Relaxed structures: ScHfZr3

Biaxial strain was applied to ScHfZr3 in the (001) plane. Positive strain is tensile. Indices refer to the conventional cell of the ordered crystal (Cm). On the tetragonal axes of the simpler crystal in which Hf and Zr aren't told apart, (001) is of the type {110}. The atoms and the rest of the lattice relaxed, so that the only stress is the imposed one.

ScHfZr3 (Cm), relaxed in optB86b-vdW (VASP):
{"group": "Cm", "cell": {"a": 10.02, "b": 4.458, "c": 7.089, "beta": 134.83}, "sites": [["Hf", "2a", 0.1996, 0, 0.6001], ["Sc", "2a", 0.4994, 0.5, 0.9998], ["Zr", "2a", 0.0987, 0.5, 0.7977], ["Zr", "2a", 0.3004, 0.5, 0.4026], ["Zr", "2a", 0.4019, 0, 0.1998]]}

ScHfZr3 (Cm), relaxed in vdW-DF2 (VASP):
{"group": "Cm", "cell": {"a": 10.264, "b": 4.573, "c": 7.261, "beta": 134.84}, "sites": [["Hf", "2a", 0.1998, 0, 0.5999], ["Sc", "2a", 0.4991, 0.5, 0.9996], ["Zr", "2a", 0.0989, 0.5, 0.7979], ["Zr", "2a", 0.3003, 0.5, 0.4031], ["Zr", "2a", 0.4018, 0, 0.1995]]}

ScHfZr3 (Cm), relaxed in HSE06 (our DFT code):
{"group": "Cm", "cell": {"a": 10.155, "b": 4.528, "c": 7.19, "beta": 134.82}, "sites": [["Hf", "2a", 0.1962, 0, 0.5946], ["Sc", "2a", 0.4991, 0.5, 0.999], ["Zr", "2a", 0.0992, 0.5, 0.7925], ["Zr", "2a", 0.3037, 0.5, 0.4104], ["Zr", "2a", 0.4018, 0, 0.2034]]}

ScHfZr3 (Cm), +0.8% biaxial strain in the (001) plane, relaxed in r2SCAN (our DFT code):
{"group": "Cm", "cell": {"a": 10.091, "b": 4.545, "c": 7.164, "beta": 134.57}, "sites": [["Hf", "2a", 0.1, 0.5, 0.7988], ["Sc", "2a", 0.4998, 0.5, 0.9987], ["Zr", "2a", 0.201, 0, 0.603], ["Zr", "2a", 0.303, 0.5, 0.4024], ["Zr", "2a", 0.3961, 0, 0.197]]}

ScHfZr3 (Cm), +0.8% biaxial strain in the (001) plane, relaxed in PBEsol (our DFT code):
{"group": "Cm", "cell": {"a": 9.93, "b": 4.471, "c": 7.053, "beta": 134.56}, "sites": [["Hf", "2a", 0.4006, 0, 0.2012], ["Sc", "2a", 0.0005, 0, 0.001], ["Zr", "2a", 0.1021, 0.5, 0.8016], ["Zr", "2a", 0.1986, 0, 0.5996], ["Zr", "2a", 0.2983, 0.5, 0.3966]]}

ScHfZr3 (Cm), +0.8% biaxial strain in the (001) plane, relaxed in vdW-DF2 (VASP):
{"group": "Cm", "cell": {"a": 10.215, "b": 4.608, "c": 7.258, "beta": 134.53}, "sites": [["Hf", "2a", 0.0999, 0.5, 0.7998], ["Sc", "2a", 0.4994, 0.5, 0.9985], ["Zr", "2a", 0.2022, 0, 0.604], ["Zr", "2a", 0.3014, 0.5, 0.4005], ["Zr", "2a", 0.3971, 0, 0.1972]]}

ScHfZr3 (Cm), +1.6% biaxial strain in the (001) plane, relaxed in r2SCAN (our DFT code):
{"group": "Cm", "cell": {"a": 10.009, "b": 4.581, "c": 7.139, "beta": 133.9}, "sites": [["Hf", "2a", 0.4001, 0, 0.2013], ["Sc", "2a", 0.0003, 0, 0.0014], ["Zr", "2a", 0.1039, 0.5, 0.8034], ["Zr", "2a", 0.1965, 0, 0.5968], ["Zr", "2a", 0.2992, 0.5, 0.3972]]}

ScHfZr3 (Cm), +1.6% biaxial strain in the (001) plane, relaxed in PBEsol (our DFT code):
{"group": "Cm", "cell": {"a": 9.85, "b": 4.506, "c": 7.03, "beta": 133.9}, "sites": [["Hf", "2a", 0.4006, 0, 0.2012], ["Sc", "2a", 0.0005, 0, 0.0011], ["Zr", "2a", 0.102, 0.5, 0.8017], ["Zr", "2a", 0.1984, 0, 0.5992], ["Zr", "2a", 0.2984, 0.5, 0.3968]]}

ScHfZr3 (Cm), +1.6% biaxial strain in the (001) plane, relaxed in vdW-DF2 (VASP):
{"group": "Cm", "cell": {"a": 10.133, "b": 4.645, "c": 7.235, "beta": 133.88}, "sites": [["Hf", "2a", 0.4, 0, 0.2001], ["Sc", "2a", 0.0006, 0, 0.0016], ["Zr", "2a", 0.103, 0.5, 0.8032], ["Zr", "2a", 0.1983, 0, 0.599], ["Zr", "2a", 0.298, 0.5, 0.3962]]}

ScHfZr3 (Cm), +2.4% biaxial strain in the (001) plane, relaxed in r2SCAN (our DFT code):
{"group": "Cm", "cell": {"a": 9.926, "b": 4.617, "c": 7.11, "beta": 133.19}, "sites": [["Hf", "2a", 0.4002, 0, 0.2014], ["Sc", "2a", 0.0004, 0, 0.0014], ["Zr", "2a", 0.1039, 0.5, 0.8037], ["Zr", "2a", 0.1961, 0, 0.5961], ["Zr", "2a", 0.2994, 0.5, 0.3973]]}

ScHfZr3 (Cm), +2.4% biaxial strain in the (001) plane, relaxed in PBEsol (our DFT code):
{"group": "Cm", "cell": {"a": 9.769, "b": 4.542, "c": 7.003, "beta": 133.2}, "sites": [["Hf", "2a", 0.0992, 0.5, 0.7986], ["Sc", "2a", 0.4994, 0.5, 0.9988], ["Zr", "2a", 0.2015, 0, 0.6031], ["Zr", "2a", 0.3018, 0.5, 0.4012], ["Zr", "2a", 0.3981, 0, 0.1982]]}

ScHfZr3 (Cm), +2.4% biaxial strain in the (001) plane, relaxed in optB86b-vdW (VASP):
{"group": "Cm", "cell": {"a": 9.818, "b": 4.565, "c": 7.042, "beta": 133.25}, "sites": [["Hf", "2a", 0.4006, 0, 0.201], ["Sc", "2a", 0.0006, 0, 0.0012], ["Zr", "2a", 0.1023, 0.5, 0.8024], ["Zr", "2a", 0.1983, 0, 0.5989], ["Zr", "2a", 0.2983, 0.5, 0.3965]]}

ScHfZr3 (Cm), +2.4% biaxial strain in the (001) plane, relaxed in vdW-DF2 (VASP):
{"group": "Cm", "cell": {"a": 10.05, "b": 4.682, "c": 7.209, "beta": 133.19}, "sites": [["Hf", "2a", 0.1, 0.5, 0.8], ["Sc", "2a", 0.4992, 0.5, 0.9982], ["Zr", "2a", 0.2019, 0, 0.6038], ["Zr", "2a", 0.302, 0.5, 0.4015], ["Zr", "2a", 0.3969, 0, 0.1965]]}

ScHfZr3 (Cm), +2.4% biaxial strain in the (001) plane, relaxed in HSE06 (our DFT code):
{"group": "Cm", "cell": {"a": 9.987, "b": 4.636, "c": 7.158, "beta": 133.4}, "sites": [["Hf", "2a", 0.1013, 0.5, 0.7973], ["Sc", "2a", 0.4996, 0.5, 0.9987], ["Zr", "2a", 0.1977, 0, 0.5998], ["Zr", "2a", 0.3077, 0.5, 0.4075], ["Zr", "2a", 0.3937, 0, 0.1966]]}

ScHfZr3 (Cm), +2.4% biaxial strain in the (001) plane, other dimensions held, relaxed in r2SCAN (our DFT code):
{"group": "Cm", "cell": {"a": 10.172, "b": 4.617, "c": 7.252, "beta": 134.36}, "sites": [["Hf", "2a", 0.302, 0.5, 0.202], ["Sc", "2a", 0.0014, 0, 0.0017], ["Zr", "2a", 0.0975, 0.5, 0.3973], ["Zr", "2a", 0.1985, 0, 0.8029], ["Zr", "2a", 0.4007, 0, 0.5961]]}

ScHfZr3 (Cm), +2.4% biaxial strain in the (001) plane, other dimensions held, relaxed in PBEsol (our DFT code):
{"group": "Cm", "cell": {"a": 10.008, "b": 4.542, "c": 7.139, "beta": 134.35}, "sites": [["Hf", "2a", 0.1989, 0, 0.7983], ["Sc", "2a", 0.4991, 0.5, 0.9986], ["Zr", "2a", 0.099, 0.5, 0.4014], ["Zr", "2a", 0.3009, 0.5, 0.1986], ["Zr", "2a", 0.402, 0, 0.6032]]}

ScHfZr3 (Cm), +2.4% biaxial strain in the (001) plane, other dimensions held, relaxed in vdW-DF2 (VASP):
{"group": "Cm", "cell": {"a": 10.297, "b": 4.682, "c": 7.349, "beta": 134.34}, "sites": [["Hf", "2a", 0.3006, 0.5, 0.2006], ["Sc", "2a", 0.0013, 0, 0.0019], ["Zr", "2a", 0.0976, 0.5, 0.396], ["Zr", "2a", 0.1995, 0, 0.803], ["Zr", "2a", 0.401, 0, 0.5985]]}
